Relaxed structures: ZnSnAs2

In ZnSnAs2, every As atom was replaced by P, Sb or Bi. Each began in the structure of ZnSnAs2, and the atoms and the lattice relaxed within its symmetry.

ZnSnAs2 (R3m), relaxed in OFR2 (VASP):
{"group": "R3m", "cell": {"a": 4.13, "c": 20.178}, "sites": [["As", "3a", 0, 0, 0.3545], ["As", "3a", 0, 0, 0.8731], ["Sn", "3a", 0, 0, 0.4816], ["Zn", "3a", 0, 0, 0.9998]]}

ZnSnAs2 (R3m), relaxed in r2SCAN+SOC (our DFT code):
{"group": "R3m", "cell": {"a": 4.152, "c": 20.33}, "sites": [["As", "3a", 0, 0, 0.3552], ["As", "3a", 0, 0, 0.8725], ["Sn", "3a", 0, 0, 0.4815], ["Zn", "3a", 0, 0, 0.9998]]}

ZnSnAs2 (R3m), relaxed in HISS+SOC (our DFT code):
{"group": "R3m", "cell": {"a": 4.135, "c": 20.293}, "sites": [["As", "3a", 0, 0, 0.1287], ["As", "3a", 0, 0, 0.6437], ["Sn", "3a", 0, 0, 0.5184], ["Zn", "3a", 0, 0, 0.0003]]}

ZnSnAs2 (R3m), relaxed in LDA (CP2K):
{"group": "R3m", "cell": {"a": 4.102, "c": 19.964}, "sites": [["As", "3a", 0, 0, 0.3543], ["As", "3a", 0, 0, 0.8732], ["Sn", "3a", 0, 0, 0.4817], ["Zn", "3a", 0, 0, 0.9998]]}

ZnSnP2 (R3m), relaxed in r2SCAN (our DFT code):
{"group": "R3m", "cell": {"a": 4.001, "c": 19.598}, "sites": [["P", "3a", 0, 0, 0.3564], ["P", "3a", 0, 0, 0.8721], ["Sn", "3a", 0, 0, 0.4819], ["Zn", "3a", 0, 0, 0.9985]]}

ZnSnP2 (R3m), relaxed in PBEsol (our DFT code):
{"group": "R3m", "cell": {"a": 3.983, "c": 19.456}, "sites": [["P", "3a", 0, 0, 0.3553], ["P", "3a", 0, 0, 0.8731], ["Sn", "3a", 0, 0, 0.4819], ["Zn", "3a", 0, 0, 0.9987]]}

ZnSnP2 (R3m), relaxed in HSE06 (our DFT code):
{"group": "R3m", "cell": {"a": 4.011, "c": 19.667}, "sites": [["P", "3a", 0, 0, 0.1288], ["P", "3a", 0, 0, 0.6428], ["Sn", "3a", 0, 0, 0.5182], ["Zn", "3a", 0, 0, 0.0011]]}

ZnSnSb2 (R3m), relaxed in r2SCAN (our DFT code):
{"group": "R3m", "cell": {"a": 4.465, "c": 21.892}, "sites": [["Sb", "3a", 0, 0, 0.1266], ["Sb", "3a", 0, 0, 0.6458], ["Sn", "3a", 0, 0, 0.518], ["Zn", "3a", 0, 0, 0.0006]]}

ZnSnSb2 (R3m), relaxed in HSE06 (our DFT code):
{"group": "R3m", "cell": {"a": 4.475, "c": 21.906}, "sites": [["Sb", "3a", 0, 0, 0.3547], ["Sb", "3a", 0, 0, 0.8725], ["Sn", "3a", 0, 0, 0.4818], ["Zn", "3a", 0, 0, 0.0001]]}

ZnSnBi2 (R3m), relaxed in r2SCAN (our DFT code):
{"group": "R3m", "cell": {"a": 4.617, "c": 22.424}, "sites": [["Bi", "3a", 0, 0, 0.3522], ["Bi", "3a", 0, 0, 0.8735], ["Sn", "3a", 0, 0, 0.4818], ["Zn", "3a", 0, 0, 0.0015]]}

ZnSnBi2 (R3m), relaxed in OFR2 (VASP):
{"group": "R3m", "cell": {"a": 4.579, "c": 22.137}, "sites": [["Bi", "3a", 0, 0, 0.126], ["Bi", "3a", 0, 0, 0.6487], ["Sn", "3a", 0, 0, 0.5181], ["Zn", "3a", 0, 0, 0.9982]]}

ZnSnBi2 (R3m), relaxed in r2SCAN+SOC (our DFT code):
{"group": "R3m", "cell": {"a": 4.63, "c": 22.541}, "sites": [["Bi", "3a", 0, 0, 0.1264], ["Bi", "3a", 0, 0, 0.6474], ["Sn", "3a", 0, 0, 0.5178], ["Zn", "3a", 0, 0, 0.9994]]}

ZnSnBi2 (R3m), relaxed in HISS+SOC (our DFT code):
{"group": "R3m", "cell": {"a": 4.604, "c": 22.479}, "sites": [["Bi", "3a", 0, 0, 0.3536], ["Bi", "3a", 0, 0, 0.8726], ["Sn", "3a", 0, 0, 0.4821], ["Zn", "3a", 0, 0, 0.0007]]}

ZnSnBi2 (R3m), relaxed in HSE06 (our DFT code):
{"group": "R3m", "cell": {"a": 4.624, "c": 22.432}, "sites": [["Bi", "3a", 0, 0, 0.3525], ["Bi", "3a", 0, 0, 0.8726], ["Sn", "3a", 0, 0, 0.4815], ["Zn", "3a", 0, 0, 0.0024]]}

ZnSnBi2 (R3m), relaxed in LDA (CP2K):
{"group": "R3m", "cell": {"a": 4.533, "c": 21.973}, "sites": [["Bi", "3a", 0, 0, 0.1262], ["Bi", "3a", 0, 0, 0.6479], ["Sn", "3a", 0, 0, 0.5179], ["Zn", "3a", 0, 0, 0.999]]}

ZnSnP2 (R3m), held on the lattice of ZnSnAs2, relaxed in r2SCAN (our DFT code):
{"group": "R3m", "cell": {"a": 4.153, "c": 20.332}, "sites": [["P", "3a", 0, 0, 0.1301], ["P", "3a", 0, 0, 0.6422], ["Sn", "3a", 0, 0, 0.5186], ["Zn", "3a", 0, 0, 0.0001]]}

ZnSnP2 (R3m), held on the lattice of ZnSnAs2, relaxed in PBEsol (our DFT code):
{"group": "R3m", "cell": {"a": 4.139, "c": 20.176}, "sites": [["P", "3a", 0, 0, 0.1289], ["P", "3a", 0, 0, 0.6432], ["Sn", "3a", 0, 0, 0.5183], ["Zn", "3a", 0, 0, 0.0006]]}

ZnSnP2 (R3m), held on the lattice of ZnSnAs2, relaxed in HSE06 (our DFT code):
{"group": "R3m", "cell": {"a": 4.164, "c": 20.41}, "sites": [["P", "3a", 0, 0, 0.1315], ["P", "3a", 0, 0, 0.6414], ["Sn", "3a", 0, 0, 0.5188], ["Zn", "3a", 0, 0, 0.9993]]}
